Relaxed structures: Hf5TiRh8In2

Biaxial strain was applied to Hf5TiRh8In2 in the (100) plane. Positive strain is tensile. Indices refer to the conventional cell of the ordered crystal (P2/m). The atoms and the rest of the lattice relaxed, so that the only stress is the imposed one.

Hf5TiRh8In2 (P2/m), -2.4% biaxial strain in the (100) plane, relaxed in r2SCAN:
{"group": "P2/m", "cell": {"a": 7.86, "b": 4.401, "c": 8.079, "beta": 108.2}, "sites": [["Hf", "1f", 0, 0.5, 0.5], ["Hf", "2m", 0.2615, 0, 0.7499], ["Hf", "2n", 0.26, 0.5, 0.2455], ["In", "1e", 0.5, 0.5, 0], ["In", "1g", 0.5, 0, 0.5], ["Rh", "2m", 0.1098, 0, 0.361], ["Rh", "2m", 0.3367, 0, 0.094], ["Rh", "2n", 0.1073, 0.5, 0.8708], ["Rh", "2n", 0.3475, 0.5, 0.6008], ["Ti", "1a", 0, 0, 0]]}

Hf5TiRh8In2 (P2/m), -2.4% biaxial strain in the (100) plane, relaxed in PBEsol:
{"group": "P2/m", "cell": {"a": 7.817, "b": 4.368, "c": 8.078, "beta": 109.21}, "sites": [["Hf", "1f", 0, 0.5, 0.5], ["Hf", "2m", 0.2618, 0, 0.7507], ["Hf", "2n", 0.26, 0.5, 0.2463], ["In", "1e", 0.5, 0.5, 0], ["In", "1g", 0.5, 0, 0.5], ["Rh", "2m", 0.1096, 0, 0.3605], ["Rh", "2m", 0.3396, 0, 0.0961], ["Rh", "2n", 0.1078, 0.5, 0.8723], ["Rh", "2n", 0.3502, 0.5, 0.6026], ["Ti", "1a", 0, 0, 0]]}

Hf5TiRh8In2 (P2/m), -1.2% biaxial strain in the (100) plane, relaxed in r2SCAN:
{"group": "P2/m", "cell": {"a": 7.956, "b": 4.455, "c": 8.019, "beta": 110.49}, "sites": [["Hf", "1f", 0, 0.5, 0.5], ["Hf", "2m", 0.2602, 0, 0.7577], ["Hf", "2n", 0.258, 0.5, 0.2528], ["In", "1e", 0.5, 0.5, 0], ["In", "1g", 0.5, 0, 0.5], ["Rh", "2m", 0.1099, 0, 0.3661], ["Rh", "2m", 0.3406, 0, 0.1132], ["Rh", "2n", 0.1084, 0.5, 0.8752], ["Rh", "2n", 0.3517, 0.5, 0.6193], ["Ti", "1a", 0, 0, 0]]}

Hf5TiRh8In2 (P2/m), -1.2% biaxial strain in the (100) plane, relaxed in PBEsol:
{"group": "P2/m", "cell": {"a": 7.914, "b": 4.422, "c": 8.007, "beta": 111.1}, "sites": [["Hf", "1f", 0, 0.5, 0.5], ["Hf", "2m", 0.2604, 0, 0.7583], ["Hf", "2n", 0.2579, 0.5, 0.2536], ["In", "1e", 0.5, 0.5, 0], ["In", "1g", 0.5, 0, 0.5], ["Rh", "2m", 0.1095, 0, 0.3658], ["Rh", "2m", 0.3438, 0, 0.1147], ["Rh", "2n", 0.1089, 0.5, 0.8767], ["Rh", "2n", 0.3545, 0.5, 0.6206], ["Ti", "1a", 0, 0, 0]]}

Hf5TiRh8In2 (P2/m), +1.2% biaxial strain in the (100) plane, relaxed in r2SCAN:
{"group": "P2/m", "cell": {"a": 7.872, "b": 4.563, "c": 8.149, "beta": 111.24}, "sites": [["Hf", "1e", 0.5, 0.5, 0], ["Hf", "2m", 0.2412, 0, 0.7407], ["Hf", "2n", 0.2545, 0.5, 0.257], ["In", "1f", 0, 0.5, 0.5], ["In", "1g", 0.5, 0, 0.5], ["Rh", "2m", 0.1183, 0, 0.3349], ["Rh", "2m", 0.3678, 0, 0.1084], ["Rh", "2n", 0.1245, 0.5, 0.8928], ["Rh", "2n", 0.3774, 0.5, 0.6532], ["Ti", "1a", 0, 0, 0]]}

Hf5TiRh8In2 (P2/m), +1.2% biaxial strain in the (100) plane, relaxed in PBEsol:
{"group": "P2/m", "cell": {"a": 7.845, "b": 4.529, "c": 8.106, "beta": 111.5}, "sites": [["Hf", "1e", 0.5, 0.5, 0], ["Hf", "2m", 0.2414, 0, 0.7403], ["Hf", "2n", 0.2546, 0.5, 0.2572], ["In", "1f", 0, 0.5, 0.5], ["In", "1g", 0.5, 0, 0.5], ["Rh", "2m", 0.1183, 0, 0.3371], ["Rh", "2m", 0.3675, 0, 0.1084], ["Rh", "2n", 0.124, 0.5, 0.8927], ["Rh", "2n", 0.3774, 0.5, 0.651], ["Ti", "1a", 0, 0, 0]]}

Hf5TiRh8In2 (P2/m), +2.4% biaxial strain in the (100) plane, relaxed in r2SCAN:
{"group": "P2/m", "cell": {"a": 7.786, "b": 4.617, "c": 8.245, "beta": 111.04}, "sites": [["Hf", "1e", 0.5, 0.5, 0], ["Hf", "2m", 0.242, 0, 0.7419], ["Hf", "2n", 0.2543, 0.5, 0.2564], ["In", "1f", 0, 0.5, 0.5], ["In", "1g", 0.5, 0, 0.5], ["Rh", "2m", 0.1188, 0, 0.3301], ["Rh", "2m", 0.3675, 0, 0.1071], ["Rh", "2n", 0.1249, 0.5, 0.8936], ["Rh", "2n", 0.3773, 0.5, 0.6578], ["Ti", "1a", 0, 0, 0]]}

Hf5TiRh8In2 (P2/m), +2.4% biaxial strain in the (100) plane, relaxed in PBEsol:
{"group": "P2/m", "cell": {"a": 7.751, "b": 4.583, "c": 8.201, "beta": 111.12}, "sites": [["Hf", "1e", 0.5, 0.5, 0], ["Hf", "2m", 0.2424, 0, 0.7415], ["Hf", "2n", 0.2542, 0.5, 0.2566], ["In", "1f", 0, 0.5, 0.5], ["In", "1g", 0.5, 0, 0.5], ["Rh", "2m", 0.1185, 0, 0.3318], ["Rh", "2m", 0.3672, 0, 0.1072], ["Rh", "2n", 0.1247, 0.5, 0.8936], ["Rh", "2n", 0.3776, 0.5, 0.6559], ["Ti", "1a", 0, 0, 0]]}

Hf5TiRh8In2 (P2/m), +2.4% biaxial strain in the (100) plane, other dimensions held, relaxed in r2SCAN:
{"group": "P2/m", "cell": {"a": 7.973, "b": 4.617, "c": 8.246, "beta": 111.54}, "sites": [["Hf", "1e", 0.5, 0.5, 0], ["Hf", "2m", 0.2407, 0, 0.7425], ["Hf", "2n", 0.2548, 0.5, 0.2553], ["In", "1f", 0, 0.5, 0.5], ["In", "1g", 0.5, 0, 0.5], ["Rh", "2m", 0.1189, 0, 0.3308], ["Rh", "2m", 0.3679, 0, 0.1071], ["Rh", "2n", 0.1248, 0.5, 0.8939], ["Rh", "2n", 0.3763, 0.5, 0.6565], ["Ti", "1a", 0, 0, 0]]}

Hf5TiRh8In2 (P2/m), +2.4% biaxial strain in the (100) plane, other dimensions held, relaxed in PBEsol:
{"group": "P2/m", "cell": {"a": 7.95, "b": 4.583, "c": 8.203, "beta": 111.86}, "sites": [["Hf", "1e", 0.5, 0.5, 0], ["Hf", "2m", 0.2408, 0, 0.7419], ["Hf", "2n", 0.2549, 0.5, 0.2556], ["In", "1f", 0, 0.5, 0.5], ["In", "1g", 0.5, 0, 0.5], ["Rh", "2m", 0.1189, 0, 0.3334], ["Rh", "2m", 0.3677, 0, 0.1072], ["Rh", "2n", 0.1242, 0.5, 0.8937], ["Rh", "2n", 0.3765, 0.5, 0.6539], ["Ti", "1a", 0, 0, 0]]}
